Relaxed structures: Ti4WAl2C3

One point defect at a time was put into Ti4WAl2C3: Ti vacancy (site 1 of 4); Al-on-W antisite. The perfect cell has 40 atoms. Its lattice was held, and the atoms relaxed.

Ti4WAl2C3 (R3m), relaxed in r2SCAN+SOC:
{"group": "R3m", "cell": {"a": 3.044, "c": 48.31}, "sites": [["Al", "3a", 0, 0, 0.4039], ["Al", "3a", 0, 0, 0.5956], ["C", "3a", 0, 0, 0.14], ["C", "3a", 0, 0, 0.8598], ["C", "3a", 0, 0, 0.9997], ["Ti", "3a", 0, 0, 0.3089], ["Ti", "3a", 0, 0, 0.5009], ["Ti", "3a", 0, 0, 0.6899], ["Ti", "3a", 0, 0, 0.7842], ["W", "3a", 0, 0, 0.2172]]}

A neutral Ti vacancy (site 1 of 4) in Ti4WAl2C3 (R3m), 40-atom cell, relaxed in r2SCAN:
{"group": "R3m", "cell": {"a": 6.089, "c": 48.304}, "sites": [["Al", "3a", 0, 0, 0.096], ["Al", "3a", 0, 0, 0.9044], ["Al", "9b", 0.0057, 0.5028, 0.0964], ["Al", "9b", 0.1677, 0.3355, 0.2378], ["C", "3a", 0, 0, 0.3591], ["C", "3a", 0, 0, 0.5006], ["C", "3a", 0, 0, 0.6404], ["C", "9b", 0.0001, 0.5001, 0.5005], ["C", "9b", 0.0118, 0.5059, 0.3611], ["C", "9b", 0.167, 0.3339, 0.9732], ["Ti", "3a", 0, 0, 0.1913], ["Ti", "3a", 0, 0, 0.7164], ["Ti", "3a", 0, 0, 0.81], ["Ti", "9b", 0.0002, 0.5001, 0.9991], ["Ti", "9b", 0.0068, 0.5034, 0.714], ["Ti", "9b", 0.1667, 0.3334, 0.5245], ["Ti", "9b", 0.1668, 0.3336, 0.1436], ["W", "3a", 0, 0, 0.2815], ["W", "9b", 0.1688, 0.3376, 0.6167]]}

A neutral Ti vacancy (site 1 of 4) in Ti4WAl2C3 (R3m), 40-atom cell, relaxed in PBEsol:
{"group": "R3m", "cell": {"a": 6.058, "c": 48.008}, "sites": [["Al", "3a", 0, 0, 0.4041], ["Al", "3a", 0, 0, 0.5957], ["Al", "9b", 0.0013, 0.5007, 0.5956], ["Al", "9b", 0.169, 0.3379, 0.7371], ["C", "3a", 0, 0, 0.1409], ["C", "3a", 0, 0, 0.8594], ["C", "3a", 0, 0, 0.9995], ["C", "9b", 0.1667, 0.3335, 0.3329], ["C", "9b", 0.1675, 0.335, 0.193], ["C", "9b", 0.1721, 0.3441, 0.4725], ["Ti", "3a", 0, 0, 0.3088], ["Ti", "3a", 0, 0, 0.69], ["Ti", "3a", 0, 0, 0.7838], ["Ti", "9b", 0, 0.5, 0.3089], ["Ti", "9b", 0.0003, 0.5001, 0.6898], ["Ti", "9b", 0.1668, 0.3336, 0.8341], ["Ti", "9b", 0.17, 0.3399, 0.1193], ["W", "3a", 0, 0, 0.218], ["W", "9b", 0.0039, 0.502, 0.2164]]}

A neutral Ti vacancy (site 1 of 4) in Ti4WAl2C3 (R3m), 40-atom cell, relaxed in r2SCAN+SOC:
{"group": "R3m", "cell": {"a": 6.088, "c": 48.31}, "sites": [["Al", "3a", 0, 0, 0.096], ["Al", "3a", 0, 0, 0.9044], ["Al", "9b", 0.0056, 0.5028, 0.0964], ["Al", "9b", 0.1678, 0.3356, 0.2378], ["C", "3a", 0, 0, 0.3591], ["C", "3a", 0, 0, 0.5006], ["C", "3a", 0, 0, 0.6404], ["C", "9b", 0.0001, 0.5, 0.5005], ["C", "9b", 0.0117, 0.5058, 0.3611], ["C", "9b", 0.1669, 0.3337, 0.9732], ["Ti", "3a", 0, 0, 0.1913], ["Ti", "3a", 0, 0, 0.7164], ["Ti", "3a", 0, 0, 0.81], ["Ti", "9b", 0.0002, 0.5001, 0.9991], ["Ti", "9b", 0.0068, 0.5034, 0.714], ["Ti", "9b", 0.1667, 0.3334, 0.5245], ["Ti", "9b", 0.1668, 0.3336, 0.1436], ["W", "3a", 0, 0, 0.2815], ["W", "9b", 0.1688, 0.3376, 0.6167]]}

A neutral Al-on-W antisite in Ti4WAl2C3 (R3m), 40-atom cell, relaxed in r2SCAN:
{"group": "R3m", "cell": {"a": 6.089, "c": 48.304}, "sites": [["Al", "3a", 0, 0, 0.4051], ["Al", "3a", 0, 0, 0.5962], ["Al", "3a", 0, 0, 0.7833], ["Al", "9b", 0.0047, 0.5023, 0.4042], ["Al", "9b", 0.1667, 0.3334, 0.9294], ["C", "3a", 0, 0, 0.0004], ["C", "3a", 0, 0, 0.1401], ["C", "3a", 0, 0, 0.8597], ["C", "9b", 0.0003, 0.5002, 0.0004], ["C", "9b", 0.0012, 0.5006, 0.8599], ["C", "9b", 0.0026, 0.5013, 0.1396], ["Ti", "3a", 0, 0, 0.2157], ["Ti", "3a", 0, 0, 0.31], ["Ti", "3a", 0, 0, 0.4999], ["Ti", "3a", 0, 0, 0.6912], ["Ti", "9b", 0.0003, 0.5002, 0.2157], ["Ti", "9b", 0.0003, 0.5002, 0.4992], ["Ti", "9b", 0.1668, 0.3335, 0.6434], ["Ti", "9b", 0.167, 0.334, 0.0244], ["W", "9b", 0.1684, 0.3368, 0.1166]]}

A neutral Al-on-W antisite in Ti4WAl2C3 (R3m), 40-atom cell, relaxed in PBEsol:
{"group": "R3m", "cell": {"a": 6.058, "c": 48.008}, "sites": [["Al", "3a", 0, 0, 0.0951], ["Al", "3a", 0, 0, 0.7167], ["Al", "3a", 0, 0, 0.9039], ["Al", "9b", 0.0001, 0.5001, 0.9039], ["Al", "9b", 0.1684, 0.3367, 0.4293], ["C", "3a", 0, 0, 0.3597], ["C", "3a", 0, 0, 0.4996], ["C", "3a", 0, 0, 0.6404], ["C", "9b", 0.1668, 0.3336, 0.833], ["C", "9b", 0.1672, 0.3345, 0.9735], ["C", "9b", 0.1677, 0.3354, 0.6935], ["Ti", "3a", 0, 0, 0], ["Ti", "3a", 0, 0, 0.19], ["Ti", "3a", 0, 0, 0.2844], ["Ti", "3a", 0, 0, 0.809], ["Ti", "9b", 0.0002, 0.5001, 0.1899], ["Ti", "9b", 0.0006, 0.5003, 0.8091], ["Ti", "9b", 0.1668, 0.3336, 0.334], ["Ti", "9b", 0.1668, 0.3336, 0.6177], ["W", "9b", 0.0034, 0.5017, 0.7165]]}

A neutral Al-on-W antisite in Ti4WAl2C3 (R3m), 40-atom cell, relaxed in r2SCAN+SOC:
{"group": "R3m", "cell": {"a": 6.088, "c": 48.31}, "sites": [["Al", "3a", 0, 0, 0.405], ["Al", "3a", 0, 0, 0.5962], ["Al", "3a", 0, 0, 0.7834], ["Al", "9b", 0.0046, 0.5023, 0.4042], ["Al", "9b", 0.1667, 0.3334, 0.9294], ["C", "3a", 0, 0, 0.0004], ["C", "3a", 0, 0, 0.1401], ["C", "3a", 0, 0, 0.8597], ["C", "9b", 0.0003, 0.5002, 0.0004], ["C", "9b", 0.0011, 0.5005, 0.8599], ["C", "9b", 0.0025, 0.5012, 0.1396], ["Ti", "3a", 0, 0, 0.2157], ["Ti", "3a", 0, 0, 0.31], ["Ti", "3a", 0, 0, 0.4999], ["Ti", "3a", 0, 0, 0.6912], ["Ti", "9b", 0.0003, 0.5002, 0.2157], ["Ti", "9b", 0.0003, 0.5002, 0.4992], ["Ti", "9b", 0.1668, 0.3335, 0.6434], ["Ti", "9b", 0.167, 0.3339, 0.0244], ["W", "9b", 0.1684, 0.3367, 0.1166]]}
